Relaxed structures: Cs4TeHI

One point defect at a time was put into Cs4TeHI: Te-on-I antisite; Cs vacancy (next to 1 H); Cs vacancy (next to 2 H). The perfect cell has 35 atoms. Its lattice was held, and the atoms relaxed.

Cs4TeHI (I4mm), relaxed in r2SCAN:
{"group": "I4mm", "cell": {"a": 5.77, "c": 20.165}, "sites": [["Cs", "2a", 0, 0, 0.6509], ["Cs", "2a", 0, 0, 0.9982], ["Cs", "4b", 0, 0.5, 0.3368], ["H", "2a", 0, 0, 0.8043], ["I", "2a", 0, 0, 0.1918], ["Te", "2a", 0, 0, 0.4636]]}

A neutral Te-on-I antisite in Cs4TeHI (I4mm), 35-atom cell, spin-polarized, relaxed in r2SCAN:
{"group": "I4", "cell": {"a": 12.903, "c": 20.165}, "sites": [["Cs", "2a", 0, 0, 0.1478], ["Cs", "2a", 0, 0, 0.7953], ["Cs", "4b", 0, 0.5, 0.4659], ["Cs", "8c", 0.0954, 0.2859, 0.647], ["Cs", "8c", 0.0977, 0.2989, 0.3025], ["Cs", "8c", 0.0978, 0.8034, 0.4695], ["Cs", "8c", 0.0999, 0.8011, 0.9638], ["H", "2a", 0, 0, 0.996], ["H", "8c", 0.102, 0.3025, 0.4911], ["I", "8c", 0.0974, 0.2981, 0.108], ["Te", "2a", 0, 0, 0.3356], ["Te", "2a", 0, 0, 0.6071], ["Te", "8c", 0.102, 0.3018, 0.8367]]}

A neutral Te-on-I antisite in Cs4TeHI (I4mm), 35-atom cell, spin-polarized, relaxed in PBEsol:
{"group": "I4", "cell": {"a": 12.608, "c": 19.882}, "sites": [["Cs", "2a", 0, 0, 0.1482], ["Cs", "2a", 0, 0, 0.7939], ["Cs", "4b", 0, 0.5, 0.4658], ["Cs", "8c", 0.0948, 0.2847, 0.6479], ["Cs", "8c", 0.0973, 0.2986, 0.3005], ["Cs", "8c", 0.0977, 0.8038, 0.4693], ["Cs", "8c", 0.1003, 0.8011, 0.9634], ["H", "2a", 0, 0, 0.9969], ["H", "8c", 0.1019, 0.3024, 0.4935], ["I", "8c", 0.0976, 0.2977, 0.1072], ["Te", "2a", 0, 0, 0.3356], ["Te", "2a", 0, 0, 0.6063], ["Te", "8c", 0.1014, 0.302, 0.8372]]}

A neutral Cs vacancy (next to 1 H) in Cs4TeHI (I4mm), 35-atom cell, spin-polarized, relaxed in r2SCAN:
{"group": "I4", "cell": {"a": 12.903, "c": 20.165}, "sites": [["Cs", "2a", 0, 0, 0.6047], ["Cs", "4b", 0, 0.5, 0.263], ["Cs", "8c", 0.0982, 0.8016, 0.7708], ["Cs", "8c", 0.0985, 0.2917, 0.0993], ["Cs", "8c", 0.0999, 0.7994, 0.2668], ["Cs", "8c", 0.1045, 0.3006, 0.4491], ["H", "2a", 0, 0, 0.755], ["H", "8c", 0.1004, 0.3, 0.2948], ["I", "2a", 0, 0, 0.4085], ["I", "8c", 0.1044, 0.3156, 0.9074], ["Te", "2a", 0, 0, 0.1418], ["Te", "8c", 0.1015, 0.3, 0.6376]]}

A neutral Cs vacancy (next to 1 H) in Cs4TeHI (I4mm), 35-atom cell, spin-polarized, relaxed in PBEsol:
{"group": "I4", "cell": {"a": 12.608, "c": 19.882}, "sites": [["Cs", "2a", 0, 0, 0.604], ["Cs", "4b", 0, 0.5, 0.2626], ["Cs", "8c", 0.0969, 0.2891, 0.0972], ["Cs", "8c", 0.0982, 0.8007, 0.7692], ["Cs", "8c", 0.0997, 0.8, 0.2676], ["Cs", "8c", 0.1039, 0.3008, 0.4501], ["H", "2a", 0, 0, 0.7536], ["H", "8c", 0.1003, 0.3005, 0.2972], ["I", "2a", 0, 0, 0.4091], ["I", "8c", 0.1041, 0.3154, 0.9065], ["Te", "2a", 0, 0, 0.1433], ["Te", "8c", 0.1029, 0.3003, 0.6382]]}

A neutral Cs vacancy (next to 2 H) in Cs4TeHI (I4mm), 35-atom cell, spin-polarized, relaxed in r2SCAN:
34
Lattice="-11.5409 5.7705 0 -5.7705 -11.5409 0 8.6557 2.8852 10.0827" pbc="T T T"
Cs -11.558 -5.946 0.141
Cs -5.817 -5.737 0.125
Cs -11.495 -0.034 0.125
Cs -5.754 0.176 0.141
Te -8.507 -8.676 0.573
Te -8.804 2.905 0.573
Te -14.368 -2.944 0.734
Te -2.943 -2.826 0.734
Te -8.656 -2.885 0.785
Cs -5.667 -8.721 3.296
Cs -8.781 -6.041 3.328
Cs -2.885 -5.77 3.277
Cs -11.483 -2.865 3.344
Cs -5.829 -2.905 3.344
Cs -0.104 -2.82 3.296
Cs -8.53 0.271 3.328
Cs -2.994 0.232 3.355
Cs -8.547 5.538 3.355
H -5.799 -5.828 3.787
H -11.512 0.058 3.787
H -11.548 -5.692 3.967
H -5.764 -0.078 3.967
H 0 0 3.965
I -8.656 -2.885 6.185
I -2.9 -2.904 6.229
I 2.9 2.904 6.229
I 2.726 -2.881 6.338
I -2.726 2.881 6.338
Cs -5.786 -5.755 6.911
Cs 0.015 -5.786 6.911
Cs -5.769 0.133 6.983
Cs -5.772 5.637 6.983
Cs 0 0 7.072
Cs -8.656 -2.885 10.07

A neutral Cs vacancy (next to 2 H) in Cs4TeHI (I4mm), 35-atom cell, spin-polarized, relaxed in PBEsol:
34
Lattice="-11.2772 5.6386 0 -5.6386 -11.2772 0 8.4579 2.8193 9.9409" pbc="T T T"
Cs -11.292 -5.819 0.089
Cs -5.685 -5.612 0.094
Cs -11.231 -0.026 0.094
Cs -5.623 0.18 0.089
Te -8.314 -8.474 0.57
Te -8.601 2.835 0.57
Te -14.034 -2.879 0.737
Te -2.882 -2.759 0.737
Te -8.458 -2.819 0.779
Cs -5.54 -8.525 3.232
Cs -2.819 -5.639 3.227
Cs -0.099 -2.752 3.232
Cs -8.592 -5.905 3.274
Cs -11.218 -2.789 3.286
Cs -5.698 -2.849 3.286
Cs -2.933 0.23 3.299
Cs -8.324 0.266 3.274
Cs -8.344 5.409 3.299
H -5.675 -5.703 3.767
H -11.241 0.064 3.767
H 0 0 3.947
H -11.285 -5.535 3.973
H -5.63 -0.104 3.973
I -8.458 -2.819 6.08
I -2.832 -2.839 6.124
I 2.832 2.839 6.124
I 2.671 -2.812 6.238
I -2.671 2.812 6.238
Cs -5.658 -5.63 6.83
Cs 0.02 -5.647 6.83
Cs -5.634 0.114 6.911
Cs -5.643 5.525 6.911
Cs 0 0 6.986
Cs -8.458 -2.819 9.887
